Relaxed structures: CaAu2

One point defect at a time was put into CaAu2: Ca vacancy; Au vacancy; H interstitial. The perfect cell has 24 atoms. Its lattice was held, and the atoms relaxed.

CaAu2 (Imma), relaxed in r2SCAN:
{"group": "Imma", "cell": {"a": 4.622, "b": 7.076, "c": 8.203}, "sites": [["Au", "8h", 0, 0.0402, 0.3385], ["Ca", "4e", 0, 0.25, 0.9583]]}

CaAu2 (Imma), relaxed in r2SCAN+D4:
{"group": "Imma", "cell": {"a": 4.606, "b": 7.02, "c": 8.196}, "sites": [["Au", "8h", 0, 0.0398, 0.1614], ["Ca", "4e", 0, 0.25, 0.542]]}

A neutral Ca vacancy in CaAu2 (Imma), 24-atom cell, relaxed in r2SCAN:
{"group": "Fmm2", "cell": {"a": 9.245, "b": 14.151, "c": 16.407}, "sites": [["Au", "8c", 0, 0.1031, 0.5444], ["Au", "8c", 0, 0.1066, 0.0443], ["Au", "8c", 0, 0.1411, 0.7054], ["Au", "8c", 0, 0.1482, 0.2063], ["Au", "16e", 0.2472, 0.1454, 0.7944], ["Au", "16e", 0.25, 0.1043, 0.4556], ["Ca", "4a", 0, 0, 0.8565], ["Ca", "8b", 0.25, 0.25, 0.1038], ["Ca", "8c", 0, 0.2402, 0.3925], ["Ca", "8d", 0.2429, 0, 0.1483]]}

A neutral Ca vacancy in CaAu2 (Imma), 24-atom cell, relaxed in PBEsol:
{"group": "Fmm2", "cell": {"a": 9.172, "b": 13.96, "c": 16.292}, "sites": [["Au", "8c", 0, 0.1022, 0.5446], ["Au", "8c", 0, 0.1052, 0.0444], ["Au", "8c", 0, 0.1426, 0.7053], ["Au", "8c", 0, 0.1495, 0.2061], ["Au", "16e", 0.2474, 0.1465, 0.7946], ["Au", "16e", 0.2498, 0.1028, 0.4553], ["Ca", "4a", 0, 0, 0.8556], ["Ca", "8b", 0.25, 0.25, 0.1028], ["Ca", "8c", 0, 0.2406, 0.3935], ["Ca", "8d", 0.2433, 0, 0.149]]}

A neutral Ca vacancy in CaAu2 (Imma), 24-atom cell, relaxed in r2SCAN+D4:
{"group": "Fmm2", "cell": {"a": 9.211, "b": 14.041, "c": 16.392}, "sites": [["Au", "8c", 0, 0.1036, 0.5445], ["Au", "8c", 0, 0.107, 0.0442], ["Au", "8c", 0, 0.1413, 0.7055], ["Au", "8c", 0, 0.1473, 0.2063], ["Au", "16e", 0.2473, 0.1447, 0.7945], ["Au", "16e", 0.2498, 0.1043, 0.4556], ["Ca", "4a", 0, 0, 0.8564], ["Ca", "8b", 0.25, 0.25, 0.1038], ["Ca", "8c", 0, 0.2402, 0.3925], ["Ca", "8d", 0.2433, 0, 0.1481]]}

A neutral Au vacancy in CaAu2 (Imma), 24-atom cell, relaxed in r2SCAN:
{"group": "Fmm2", "cell": {"a": 9.245, "b": 14.151, "c": 16.407}, "sites": [["Au", "4a", 0, 0, 0.7963], ["Au", "8c", 0, 0.1156, 0.2943], ["Au", "8c", 0, 0.1202, 0.9433], ["Au", "8c", 0, 0.1547, 0.4628], ["Au", "16e", 0.2305, 0.1038, 0.7173], ["Au", "16e", 0.2396, 0.1436, 0.0498], ["Ca", "4a", 0, 0, 0.1166], ["Ca", "4a", 0, 0, 0.603], ["Ca", "8b", 0.25, 0.25, 0.3637], ["Ca", "8c", 0, 0.2479, 0.6484], ["Ca", "8d", 0.2242, 0, 0.4001]]}

A neutral Au vacancy in CaAu2 (Imma), 24-atom cell, relaxed in PBEsol:
{"group": "Fmm2", "cell": {"a": 9.172, "b": 13.96, "c": 16.292}, "sites": [["Au", "4a", 0, 0, 0.7966], ["Au", "8c", 0, 0.1123, 0.2954], ["Au", "8c", 0, 0.1188, 0.9429], ["Au", "8c", 0, 0.1612, 0.4631], ["Au", "16e", 0.2313, 0.1027, 0.7166], ["Au", "16e", 0.2391, 0.1453, 0.0496], ["Ca", "4a", 0, 0, 0.1157], ["Ca", "4a", 0, 0, 0.6016], ["Ca", "8b", 0.25, 0.25, 0.362], ["Ca", "8c", 0, 0.2478, 0.6503], ["Ca", "8d", 0.2229, 0, 0.4017]]}

A neutral Au vacancy in CaAu2 (Imma), 24-atom cell, relaxed in r2SCAN+D4:
{"group": "Fmm2", "cell": {"a": 9.211, "b": 14.041, "c": 16.392}, "sites": [["Au", "4a", 0, 0, 0.7965], ["Au", "8c", 0, 0.1151, 0.2945], ["Au", "8c", 0, 0.1204, 0.9427], ["Au", "8c", 0, 0.156, 0.4629], ["Au", "16e", 0.2303, 0.1042, 0.7172], ["Au", "16e", 0.2393, 0.1435, 0.0498], ["Ca", "4a", 0, 0, 0.1164], ["Ca", "4a", 0, 0, 0.6026], ["Ca", "8b", 0.25, 0.25, 0.3631], ["Ca", "8c", 0, 0.2479, 0.649], ["Ca", "8d", 0.2239, 0, 0.4005]]}

A neutral H interstitial in CaAu2 (Imma), 24-atom cell, relaxed in r2SCAN:
{"group": "Fmm2", "cell": {"a": 9.245, "b": 14.151, "c": 16.407}, "sites": [["Au", "8c", 0, 0.1056, 0.7056], ["Au", "8c", 0, 0.1065, 0.2121], ["Au", "8c", 0, 0.1351, 0.0477], ["Au", "8c", 0, 0.1595, 0.5461], ["Au", "16e", 0.2474, 0.1045, 0.7964], ["Au", "16e", 0.2488, 0.1461, 0.4577], ["Ca", "4a", 0, 0, 0.4013], ["Ca", "4a", 0, 0, 0.8943], ["Ca", "8b", 0.25, 0.25, 0.1486], ["Ca", "8c", 0, 0.25, 0.8564], ["Ca", "8d", 0.244, 0, 0.6062], ["H", "4a", 0, 0, 0.0431]]}

A neutral H interstitial in CaAu2 (Imma), 24-atom cell, relaxed in PBEsol:
{"group": "Fmm2", "cell": {"a": 9.172, "b": 13.96, "c": 16.292}, "sites": [["Au", "8c", 0, 0.1046, 0.2117], ["Au", "8c", 0, 0.1047, 0.7052], ["Au", "8c", 0, 0.1351, 0.0479], ["Au", "8c", 0, 0.1609, 0.5462], ["Au", "16e", 0.2475, 0.1035, 0.7967], ["Au", "16e", 0.2492, 0.1471, 0.4576], ["Ca", "4a", 0, 0, 0.402], ["Ca", "4a", 0, 0, 0.8946], ["Ca", "8b", 0.25, 0.25, 0.1497], ["Ca", "8c", 0, 0.2499, 0.3554], ["Ca", "8d", 0.2426, 0, 0.6054], ["H", "4a", 0, 0, 0.0443]]}

A neutral H interstitial in CaAu2 (Imma), 24-atom cell, relaxed in r2SCAN+D4:
{"group": "Fmm2", "cell": {"a": 9.211, "b": 14.041, "c": 16.392}, "sites": [["Au", "8c", 0, 0.1058, 0.7057], ["Au", "8c", 0, 0.1066, 0.2118], ["Au", "8c", 0, 0.1357, 0.0478], ["Au", "8c", 0, 0.1587, 0.5463], ["Au", "16e", 0.2476, 0.1047, 0.7965], ["Au", "16e", 0.2488, 0.1459, 0.4576], ["Ca", "4a", 0, 0, 0.4016], ["Ca", "4a", 0, 0, 0.8946], ["Ca", "8b", 0.25, 0.25, 0.1488], ["Ca", "8c", 0, 0.25, 0.3563], ["Ca", "8d", 0.2437, 0, 0.6059], ["H", "4a", 0, 0, 0.0429]]}
